Relaxed structures: Ga2TeSe

In Ga2TeSe, one Se atom in 8 was replaced by S or As. All runs used one cell of 32 atoms, in which the atoms and the lattice relaxed.

Ga2TeSe (P63mc), relaxed in rev-vdW-DF2 (VASP):
{"group": "P6_3mc", "cell": {"a": 3.96, "c": 16.573}, "sites": [["Ga", "2b", "1/3", "2/3", 0.6727], ["Ga", "2b", "1/3", "2/3", 0.8204], ["Se", "2b", "1/3", "2/3", 0.1058], ["Te", "2b", "1/3", "2/3", 0.4011]]}

Ga2TeSe (P63mc), relaxed in LDA (GPAW):
{"group": "P6_3mc", "cell": {"a": 3.882, "c": 16.221}, "sites": [["Ga", "2b", "1/3", "2/3", 0.6724], ["Ga", "2b", "1/3", "2/3", 0.8209], ["Se", "2b", "1/3", "2/3", 0.1046], ["Te", "2b", "1/3", "2/3", 0.4022]]}

S substituting for Se in Ga2TeSe (P63mc), 1 in 8, relaxed in r2SCAN+D3(BJ) (VASP):
{"group": "P3m1", "cell": {"a": 7.821, "c": 16.563}, "sites": [["Ga", "1a", 0, 0, 0.673], ["Ga", "1a", 0, 0, 0.8194], ["Ga", "1c", "2/3", "1/3", 0.1727], ["Ga", "1c", "2/3", "1/3", 0.3189], ["Ga", "3d", 0.0001, 0.5, 0.6734], ["Ga", "3d", 0.0002, 0.5001, 0.8198], ["Ga", "3d", 0.1633, 0.3266, 0.1727], ["Ga", "3d", 0.1657, 0.3315, 0.3192], ["S", "1a", 0, 0, 0.115], ["Se", "1c", "2/3", "1/3", 0.6075], ["Se", "3d", 0.1668, 0.3336, 0.6074], ["Se", "3d", 0.5001, 0.0002, 0.1074], ["Te", "1a", 0, 0, 0.4003], ["Te", "1c", "2/3", "1/3", 0.8994], ["Te", "3d", 0.0004, 0.5002, 0.3984], ["Te", "3d", 0.1664, 0.3328, 0.8996]]}

S substituting for Se in Ga2TeSe (P63mc), 1 in 8, relaxed in rev-vdW-DF2 (VASP):
{"group": "P3m1", "cell": {"a": 7.898, "c": 16.538}, "sites": [["Ga", "1a", 0, 0, 0.6727], ["Ga", "1a", 0, 0, 0.8207], ["Ga", "1c", "2/3", "1/3", 0.1717], ["Ga", "1c", "2/3", "1/3", 0.3195], ["Ga", "3d", 0, 0.5, 0.6728], ["Ga", "3d", 0.0002, 0.5001, 0.8209], ["Ga", "3d", 0.1632, 0.3264, 0.1716], ["Ga", "3d", 0.1656, 0.3312, 0.3198], ["S", "1a", 0, 0, 0.1128], ["Se", "1c", "2/3", "1/3", 0.6053], ["Se", "3d", 0.1667, 0.3334, 0.6054], ["Se", "3d", 0.5002, 0.0004, 0.1051], ["Te", "1a", 0, 0, 0.4024], ["Te", "1c", "2/3", "1/3", 0.9017], ["Te", "3d", 0.0004, 0.5002, 0.4003], ["Te", "3d", 0.1665, 0.333, 0.902]]}

S substituting for Se in Ga2TeSe (P63mc), 1 in 8, relaxed in LDA (GPAW):
{"group": "P3m1", "cell": {"a": 7.745, "c": 16.188}, "sites": [["Ga", "1a", 0, 0, 0.6725], ["Ga", "1a", 0, 0, 0.8212], ["Ga", "1c", "2/3", "1/3", 0.1716], ["Ga", "1c", "2/3", "1/3", 0.3202], ["Ga", "3d", 0, 0.5, 0.8212], ["Ga", "3d", 0.1634, 0.3269, 0.1712], ["Ga", "3d", 0.1655, 0.331, 0.3202], ["Ga", "3d", 0.5001, 0.0001, 0.6725], ["S", "1a", 0, 0, 0.1112], ["Se", "1c", "2/3", "1/3", 0.604], ["Se", "3d", 0.1667, 0.3333, 0.6043], ["Se", "3d", 0.5001, 0.0002, 0.1039], ["Te", "1a", 0, 0, 0.4035], ["Te", "1c", "2/3", "1/3", 0.9029], ["Te", "3d", 0.0007, 0.5003, 0.4013], ["Te", "3d", 0.1666, 0.3332, 0.903]]}

As substituting for Se in Ga2TeSe (P63mc), 1 in 8, spin-polarized, relaxed in r2SCAN+D3(BJ) (VASP):
{"group": "P3m1", "cell": {"a": 7.867, "c": 16.249}, "sites": [["As", "1a", 0, 0, 0.0992], ["Ga", "1a", 0, 0, 0.6736], ["Ga", "1a", 0, 0, 0.823], ["Ga", "1c", "2/3", "1/3", 0.1703], ["Ga", "1c", "2/3", "1/3", 0.32], ["Ga", "3d", 0.0003, 0.5001, 0.8231], ["Ga", "3d", 0.0003, 0.5001, 0.6735], ["Ga", "3d", 0.1593, 0.3185, 0.168], ["Ga", "3d", 0.1663, 0.3327, 0.3183], ["Se", "1c", "2/3", "1/3", 0.6073], ["Se", "3d", 0.0016, 0.5008, 0.1085], ["Se", "3d", 0.1667, 0.3333, 0.6071], ["Te", "1a", 0, 0, 0.3999], ["Te", "1c", "2/3", "1/3", 0.9031], ["Te", "3d", 0.0009, 0.5005, 0.3993], ["Te", "3d", 0.1665, 0.333, 0.9035]]}

As substituting for Se in Ga2TeSe (P63mc), 1 in 8, spin-polarized, relaxed in rev-vdW-DF2 (VASP):
{"group": "P3m1", "cell": {"a": 7.937, "c": 16.275}, "sites": [["As", "1a", 0, 0, 0.0955], ["Ga", "1a", 0, 0, 0.6729], ["Ga", "1a", 0, 0, 0.8236], ["Ga", "1c", "2/3", "1/3", 0.1706], ["Ga", "1c", "2/3", "1/3", 0.3216], ["Ga", "3d", 0.0003, 0.5001, 0.8239], ["Ga", "3d", 0.0003, 0.5002, 0.673], ["Ga", "3d", 0.1587, 0.3174, 0.1671], ["Ga", "3d", 0.1665, 0.333, 0.3187], ["Se", "1c", "2/3", "1/3", 0.6053], ["Se", "3d", 0.0012, 0.5006, 0.1066], ["Se", "3d", 0.1667, 0.3334, 0.605], ["Te", "1a", 0, 0, 0.4016], ["Te", "1c", "2/3", "1/3", 0.9053], ["Te", "3d", 0.0015, 0.5008, 0.4015], ["Te", "3d", 0.1664, 0.3328, 0.9055]]}

As substituting for Se in Ga2TeSe (P63mc), 1 in 8, spin-polarized, relaxed in LDA (GPAW):
{"group": "P3m1", "cell": {"a": 7.785, "c": 15.888}, "sites": [["As", "1a", 0, 0, 0.0935], ["Ga", "1a", 0, 0, 0.6725], ["Ga", "1a", 0, 0, 0.8244], ["Ga", "1c", "2/3", "1/3", 0.1697], ["Ga", "1c", "2/3", "1/3", 0.3218], ["Ga", "3d", 0.0005, 0.5003, 0.6727], ["Ga", "3d", 0.0008, 0.5004, 0.8247], ["Ga", "3d", 0.1587, 0.3174, 0.1665], ["Ga", "3d", 0.1663, 0.3326, 0.3191], ["Se", "1c", "2/3", "1/3", 0.6043], ["Se", "3d", 0.0016, 0.5008, 0.105], ["Se", "3d", 0.1667, 0.3334, 0.6037], ["Te", "1a", 0, 0, 0.403], ["Te", "1c", "2/3", "1/3", 0.9065], ["Te", "3d", 0.0016, 0.5008, 0.4025], ["Te", "3d", 0.1663, 0.3326, 0.9072]]}
